Relaxed structures: TaB2

In TaB2, one Ta atom in 24 was replaced by Ag or Cd. All runs used one cell of 72 atoms, in which the atoms and the lattice relaxed.

Ag substituting for Ta in TaB2 (P6/mmm), 1 in 24, relaxed in r2SCAN:
{"group": "R-3m", "cell": {"a": 10.689, "c": 20.004}, "sites": [["Ag", "3a", 0, 0, 0], ["B", "36i", 0.0001, 0.3336, 0.7503], ["B", "36i", 0.0001, 0.1672, 0.25], ["B", "36i", 0.0003, 0.1666, 0.5833], ["B", "36i", 0.0003, 0.1674, 0.085], ["Ta", "3b", 0, 0, 0.5], ["Ta", "6c", 0, 0, 0.1687], ["Ta", "6c", 0, 0, 0.3327], ["Ta", "9d", 0, 0.5, 0.5], ["Ta", "9e", 0, 0.5, 0], ["Ta", "18h", 0.0004, 0.5002, 0.3338], ["Ta", "18h", 0.0013, 0.5007, 0.1656]]}

Ag substituting for Ta in TaB2 (P6/mmm), 1 in 24, relaxed in PBEsol:
{"group": "R-3m", "cell": {"a": 10.676, "c": 19.848}, "sites": [["Ag", "3a", 0, 0, 0], ["B", "36i", 0.0001, 0.3333, 0.0836], ["B", "36i", 0.0001, 0.1671, 0.25], ["B", "36i", 0.0002, 0.1666, 0.5833], ["B", "36i", 0.0002, 0.1673, 0.0849], ["Ta", "3b", 0, 0, 0.5], ["Ta", "6c", 0, 0, 0.1684], ["Ta", "6c", 0, 0, 0.3328], ["Ta", "9d", 0, 0.5, 0.5], ["Ta", "9e", 0, 0.5, 0], ["Ta", "18h", 0.0002, 0.5001, 0.3336], ["Ta", "18h", 0.0011, 0.5006, 0.1658]]}

Ag substituting for Ta in TaB2 (P6/mmm), 1 in 24, relaxed in r2SCAN+SOC:
{"group": "R-3m", "cell": {"a": 10.683, "c": 20.012}, "sites": [["Ag", "3a", 0, 0, 0], ["B", "36i", 0.0001, 0.3336, 0.7503], ["B", "36i", 0.0001, 0.1672, 0.25], ["B", "36i", 0.0003, 0.1666, 0.5833], ["B", "36i", 0.0003, 0.1674, 0.085], ["Ta", "3b", 0, 0, 0.5], ["Ta", "6c", 0, 0, 0.1687], ["Ta", "6c", 0, 0, 0.3326], ["Ta", "9d", 0, 0.5, 0.5], ["Ta", "9e", 0, 0.5, 0], ["Ta", "18h", 0.0004, 0.5002, 0.3338], ["Ta", "18h", 0.0014, 0.5007, 0.1655]]}

Ag substituting for Ta in TaB2 (P6/mmm), 1 in 24, relaxed in HSE06:
{"group": "R-3m", "cell": {"a": 10.679, "c": 19.94}, "sites": [["Ag", "3a", 0, 0, 0], ["B", "36i", 0.0001, 0.3335, 0.7503], ["B", "36i", 0.0002, 0.1672, 0.25], ["B", "36i", 0.0003, 0.1666, 0.5833], ["B", "36i", 0.0003, 0.1675, 0.0849], ["Ta", "3b", 0, 0, 0.5], ["Ta", "6c", 0, 0, 0.1686], ["Ta", "6c", 0, 0, 0.3327], ["Ta", "9d", 0, 0.5, 0.5], ["Ta", "9e", 0, 0.5, 0], ["Ta", "18h", 0.0003, 0.5002, 0.3338], ["Ta", "18h", 0.0013, 0.5007, 0.1655]]}

Cd substituting for Ta in TaB2 (P6/mmm), 1 in 24, relaxed in r2SCAN:
{"group": "R-3m", "cell": {"a": 10.69, "c": 20.04}, "sites": [["B", "36i", 0.0001, 0.3336, 0.2497], ["B", "36i", 0.0001, 0.1671, 0.2502], ["B", "36i", 0.0003, 0.1666, 0.5834], ["B", "36i", 0.0004, 0.1677, 0.0854], ["Cd", "3a", 0, 0, 0], ["Ta", "3b", 0, 0, 0.5], ["Ta", "6c", 0, 0, 0.1692], ["Ta", "6c", 0, 0, 0.3327], ["Ta", "9d", 0, 0.5, 0.5], ["Ta", "9e", 0, 0.5, 0], ["Ta", "18h", 0.0008, 0.5004, 0.334], ["Ta", "18h", 0.0016, 0.5008, 0.1651]]}

Cd substituting for Ta in TaB2 (P6/mmm), 1 in 24, relaxed in PBEsol:
{"group": "R-3m", "cell": {"a": 10.677, "c": 19.885}, "sites": [["B", "36i", 0.0001, 0.3335, 0.2498], ["B", "36i", 0.0001, 0.1671, 0.2502], ["B", "36i", 0.0003, 0.1666, 0.5834], ["B", "36i", 0.0003, 0.1676, 0.0854], ["Cd", "3a", 0, 0, 0], ["Ta", "3b", 0, 0, 0.5], ["Ta", "6c", 0, 0, 0.1689], ["Ta", "6c", 0, 0, 0.3329], ["Ta", "9d", 0, 0.5, 0.5], ["Ta", "9e", 0, 0.5, 0], ["Ta", "18h", 0.0004, 0.5002, 0.3338], ["Ta", "18h", 0.0015, 0.5007, 0.1653]]}

Cd substituting for Ta in TaB2 (P6/mmm), 1 in 24, relaxed in r2SCAN+SOC:
{"group": "R-3m", "cell": {"a": 10.684, "c": 20.047}, "sites": [["B", "36i", 0.0001, 0.3336, 0.2497], ["B", "36i", 0.0001, 0.1672, 0.2502], ["B", "36i", 0.0003, 0.1666, 0.5834], ["B", "36i", 0.0004, 0.1677, 0.0854], ["Cd", "3a", 0, 0, 0], ["Ta", "3b", 0, 0, 0.5], ["Ta", "6c", 0, 0, 0.1693], ["Ta", "6c", 0, 0, 0.3326], ["Ta", "9d", 0, 0.5, 0.5], ["Ta", "9e", 0, 0.5, 0], ["Ta", "18h", 0.0008, 0.5004, 0.334], ["Ta", "18h", 0.0016, 0.5008, 0.165]]}

Cd substituting for Ta in TaB2 (P6/mmm), 1 in 24, relaxed in HSE06:
{"group": "R-3m", "cell": {"a": 10.68, "c": 19.974}, "sites": [["B", "36i", 0.0001, 0.3335, 0.2496], ["B", "36i", 0.0001, 0.1671, 0.2502], ["B", "36i", 0.0003, 0.1666, 0.5834], ["B", "36i", 0.0004, 0.1677, 0.0853], ["Cd", "3a", 0, 0, 0], ["Ta", "3b", 0, 0, 0.5], ["Ta", "6c", 0, 0, 0.1691], ["Ta", "6c", 0, 0, 0.3327], ["Ta", "9d", 0, 0.5, 0.5], ["Ta", "9e", 0, 0.5, 0], ["Ta", "18h", 0.0008, 0.5004, 0.3341], ["Ta", "18h", 0.0016, 0.5008, 0.165]]}
